Ni2PI (Cm)

This crystal was derived from Mn2PI (C2/m; itself made from MnS by substitution) by replacing Mn by Ni.

PBE: plane-wave DFT (VASP), gave the structure

Computing times, on virtual CPUs of a shared server
Method | k-points | One run
PBE (VASP) | 11×11×6 | 3.9 min on 2 CPUs
One run is the wall time to compute the 4-atom cell from scratch, at fixed geometry with those k-points, plus any analysis of its bands, orbitals and charges, which differs between methods.

The density of states is a broadened average over interpolated bands, and can be 20% or more from the value at the Fermi level itself. The properties listed below are for a state with no moment on Ni. The formation energy's elemental references include the I2 molecule and orthorhombic P. The Fermi velocity is from interpolated bands, which at times puts it 10 to 20% too low.

The crystal is monoclinic (Cm). Its primitive cell in fractional coordinates:
a, b, c = 3.754, 3.754, 6.117 Å; α, β, γ = 97.87°, 97.87°, 59.32°
P 0.553 0.553 0.9949
Ni 0.8732 0.8732 0.8991
Ni 0.2403 0.2403 0.1239
I 0.8335 0.8335 0.4821

Property | PBE
Formation energy (eV/atom) | −0.214
Volume per atom (Å³) | 18.30
Density of states at E_F (states/eV per atom) | 0.67
Mean Fermi velocity (10⁵ m/s) | 3.6

It has no band gap in PBE, and the states at the Fermi level are mainly Ni d. The machine-learned potential PET-OMat-S has no result, as it relaxes the parent to another structure.